Monoclinic Pd6InSn7 from first principles

This crystal was built from Au3In4 (C2/m) by replacing Au by Pd, then replacing 87.5% of the In by Sn in an ordered pattern.

Structure relaxed by r2SCAN in the program VASP. Relaxed separately: PBEsol (VASP) and the machine-learned potential PET-OMAD-S.

Computing times, on virtual CPUs of a shared Intel Xeon server
Method | k-points | One run
r2SCAN (VASP) | 7×5×7 | 4.5 min on 16 CPUs
PBEsol (VASP) | 7×5×7 | 4.6 min on 8 CPUs
PET-OMAD-S | n/a | under 1 s on 1 CPU
One run is the wall time to compute the 14-atom cell from scratch, at fixed geometry with those k-points, plus any analysis of its bands, orbitals and charges, which differs between methods.

The density of states is a broadened average over interpolated bands, and can be 20% or more from the value at the Fermi level itself.

The crystal is monoclinic (Cm). Its primitive cell in extended XYZ format, in Å:
14
Lattice="0 4.2663 0 -7.3548 0 0.0199 1.2514 -2.1331 9.4209" pbc="T T T"
In 0.021 0 5.629
Sn -3.655 2.133 5.618
Sn -2.425 0 3.814
Sn -6.143 2.133 3.847
Sn -4.889 0 1.345
Sn -1.224 2.133 1.312
Sn -4.901 0 8.124
Sn -1.198 2.133 8.065
Pd 1.25 2.133 9.42
Pd -3.681 2.133 0.012
Pd 0.016 0 2.728
Pd -3.677 2.133 2.768
Pd -2.455 0 6.69
Pd -6.086 2.133 6.705

Formation energy (eV/atom): r2SCAN gives −0.429, PBEsol gives −0.482, PET-OMAD-S gives −0.481
Volume per atom (Å³): r2SCAN gives 21.12, PBEsol gives 20.68, PET-OMAD-S gives 20.65
Bulk modulus (GPa): PET-OMAD-S gives 100
Density of states within 0.4 eV of E_F (states/eV per atom): r2SCAN gives 0.35, PBEsol gives 0.36

It has no band gap in r2SCAN, and the states at the Fermi level are mainly Pd d and Sn p.

At 0 K, PET-OMAD-S finds no imaginary vibration in a supercell of 28 atoms. Its r2SCAN energy of mixing from Pd3In4 and Pd3Sn4 in the C2/m structure is −10 meV/atom.